Relaxed structures: Pd3In

The amount of Sb in Pd3In was varied, by putting it in place of one Pd atom (site 2 of 2) in cells of 32, 20 and 8 atoms. In each cell the atoms and the lattice relaxed.

Sb substituting for Pd (site 2 of 2) in Pd3In (I4/mmm), 4.17% Sb, relaxed in r2SCAN:
{"group": "I-4m2", "cell": {"a": 8.114, "c": 15.8}, "sites": [["In", "8i", 0, 0.2339, 0.6169], ["In", "8i", 0, 0.2468, 0.1267], ["Pd", "2a", 0, 0, 0], ["Pd", "2b", 0, 0, 0.5], ["Pd", "2c", 0, 0.5, 0.25], ["Pd", "4e", 0, 0, 0.2494], ["Pd", "4f", 0, 0.5, 0.0023], ["Pd", "8g", 0.2467, 0.2467, 0], ["Pd", "8h", 0.2452, 0.2548, 0.75], ["Pd", "8i", 0, 0.2546, 0.3746], ["Pd", "8i", 0, 0.2597, 0.8769], ["Sb", "2d", 0, 0.5, 0.75]]}

Sb substituting for Pd (site 2 of 2) in Pd3In (I4/mmm), 4.17% Sb, relaxed in PBEsol:
{"group": "I-4m2", "cell": {"a": 8.051, "c": 15.702}, "sites": [["In", "8i", 0, 0.2341, 0.6173], ["In", "8i", 0, 0.2468, 0.1265], ["Pd", "2a", 0, 0, 0], ["Pd", "2b", 0, 0, 0.5], ["Pd", "2c", 0, 0.5, 0.25], ["Pd", "4e", 0, 0, 0.2495], ["Pd", "4f", 0, 0.5, 0.0018], ["Pd", "8g", 0.2469, 0.2469, 0], ["Pd", "8h", 0.2455, 0.2545, 0.75], ["Pd", "8i", 0, 0.255, 0.3747], ["Pd", "8i", 0, 0.2593, 0.877], ["Sb", "2d", 0, 0.5, 0.75]]}

Sb substituting for Pd (site 2 of 2) in Pd3In (I4/mmm), 4.17% Sb, relaxed in r2SCAN+rVV10:
{"group": "I-4m2", "cell": {"a": 8.074, "c": 15.735}, "sites": [["In", "8i", 0, 0.2342, 0.6172], ["In", "8i", 0, 0.2469, 0.1266], ["Pd", "2a", 0, 0, 0], ["Pd", "2b", 0, 0, 0.5], ["Pd", "2c", 0, 0.5, 0.25], ["Pd", "4e", 0, 0, 0.2494], ["Pd", "4f", 0, 0.5, 0.0022], ["Pd", "8g", 0.2469, 0.2469, 0], ["Pd", "8h", 0.2452, 0.2548, 0.75], ["Pd", "8i", 0, 0.2546, 0.3746], ["Pd", "8i", 0, 0.2595, 0.877], ["Sb", "2d", 0, 0.5, 0.75]]}

Sb substituting for Pd (site 2 of 2) in Pd3In (I4/mmm), 4.17% Sb, relaxed in HSE06:
{"group": "I-4m2", "cell": {"a": 8.122, "c": 15.79}, "sites": [["In", "8i", 0, 0.2338, 0.6165], ["In", "8i", 0, 0.2471, 0.127], ["Pd", "2a", 0, 0, 0], ["Pd", "2b", 0, 0, 0.5], ["Pd", "2c", 0, 0.5, 0.25], ["Pd", "4e", 0, 0, 0.2489], ["Pd", "4f", 0, 0.5, 0.003], ["Pd", "8g", 0.2467, 0.2467, 0], ["Pd", "8h", 0.2432, 0.2568, 0.75], ["Pd", "8i", 0, 0.2538, 0.3745], ["Pd", "8i", 0, 0.2617, 0.8769], ["Sb", "2d", 0, 0.5, 0.75]]}

Sb substituting for Pd (site 2 of 2) in Pd3In (I4/mmm), 6.67% Sb, relaxed in r2SCAN:
{"group": "I-4", "cell": {"a": 9.011, "c": 8.095}, "sites": [["In", "2b", 0, 0, 0.5], ["In", "8g", 0.1086, 0.7156, 0.024], ["Pd", "2a", 0, 0, 0], ["Pd", "2c", 0, 0.5, 0.25], ["Pd", "8g", 0.096, 0.2125, 0.739], ["Pd", "8g", 0.0984, 0.6891, 0.4927], ["Pd", "8g", 0.0993, 0.1924, 0.2532], ["Sb", "2d", 0, 0.5, 0.75]]}

Sb substituting for Pd (site 2 of 2) in Pd3In (I4/mmm), 6.67% Sb, relaxed in PBEsol:
{"group": "I-4", "cell": {"a": 8.949, "c": 8.027}, "sites": [["In", "2b", 0, 0, 0.5], ["In", "8g", 0.108, 0.7149, 0.0227], ["Pd", "2a", 0, 0, 0], ["Pd", "2c", 0, 0.5, 0.25], ["Pd", "8g", 0.0955, 0.2118, 0.7405], ["Pd", "8g", 0.0981, 0.6903, 0.4921], ["Pd", "8g", 0.1001, 0.1929, 0.2529], ["Sb", "2d", 0, 0.5, 0.75]]}

Sb substituting for Pd (site 2 of 2) in Pd3In (I4/mmm), 6.67% Sb, relaxed in r2SCAN+rVV10:
{"group": "I-4", "cell": {"a": 8.97, "c": 8.052}, "sites": [["In", "2b", 0, 0, 0.5], ["In", "8g", 0.1083, 0.7153, 0.0231], ["Pd", "2a", 0, 0, 0], ["Pd", "2c", 0, 0.5, 0.25], ["Pd", "8g", 0.0959, 0.2121, 0.7397], ["Pd", "8g", 0.0982, 0.6896, 0.4926], ["Pd", "8g", 0.0994, 0.1927, 0.2531], ["Sb", "2d", 0, 0.5, 0.75]]}

Sb substituting for Pd (site 2 of 2) in Pd3In (I4/mmm), 6.67% Sb, relaxed in HSE06:
{"group": "I-4", "cell": {"a": 9.002, "c": 8.12}, "sites": [["In", "2b", 0, 0, 0.5], ["In", "8g", 0.109, 0.7161, 0.0254], ["Pd", "2a", 0, 0, 0], ["Pd", "2c", 0, 0.5, 0.25], ["Pd", "8g", 0.0961, 0.2151, 0.7384], ["Pd", "8g", 0.0982, 0.6875, 0.4933], ["Pd", "8g", 0.0985, 0.1918, 0.2538], ["Sb", "2d", 0, 0.5, 0.75]]}

Sb substituting for Pd (site 2 of 2) in Pd3In (I4/mmm), 16.7% Sb, relaxed in r2SCAN:
8
Lattice="-1.939 -1.939 -4.4905 -1.939 -1.939 4.4905 -3.9297 3.9297 0" pbc="T T T"
Sb -1.952 0.013 -2.245
Pd -3.917 1.978 -2.245
Pd -3.65 -0.228 0
Pd -0.254 0.254 0
In -5.59 1.712 0
In -2.243 2.243 0
Pd -1.952 0.013 2.245
Pd -3.917 1.978 2.245

Sb substituting for Pd (site 2 of 2) in Pd3In (I4/mmm), 16.7% Sb, relaxed in PBEsol:
8
Lattice="-1.93 -1.93 -4.4363 -1.93 -1.93 4.4363 -3.9078 3.9078 0" pbc="T T T"
Sb -1.942 0.012 -2.218
Pd -3.896 1.966 -2.218
Pd -3.64 -0.22 0
Pd -0.244 0.244 0
In -5.569 1.709 0
In -2.223 2.223 0
Pd -1.942 0.012 2.218
Pd -3.896 1.966 2.218

Sb substituting for Pd (site 2 of 2) in Pd3In (I4/mmm), 16.7% Sb, relaxed in r2SCAN+rVV10:
8
Lattice="-1.9304 -1.9304 -4.4658 -1.9304 -1.9304 4.4658 -3.9106 3.9106 0" pbc="T T T"
Sb -1.943 0.012 -2.233
Pd -3.898 1.968 -2.233
Pd -3.638 -0.223 0
Pd -0.248 0.248 0
In -5.569 1.708 0
In -2.228 2.228 0
Pd -1.943 0.012 2.233
Pd -3.898 1.968 2.233

Sb substituting for Pd (site 2 of 2) in Pd3In (I4/mmm), 16.7% Sb, relaxed in HSE06:
8
Lattice="-1.9302 -1.9302 -4.5109 -1.9302 -1.9302 4.5109 -3.9184 3.9184 0" pbc="T T T"
Sb -1.945 0.015 -2.255
Pd -3.904 1.974 -2.255
Pd -3.629 -0.231 0
Pd -0.26 0.26 0
In -5.568 1.708 0
In -2.24 2.24 0
Pd -1.945 0.015 2.255
Pd -3.904 1.974 2.255
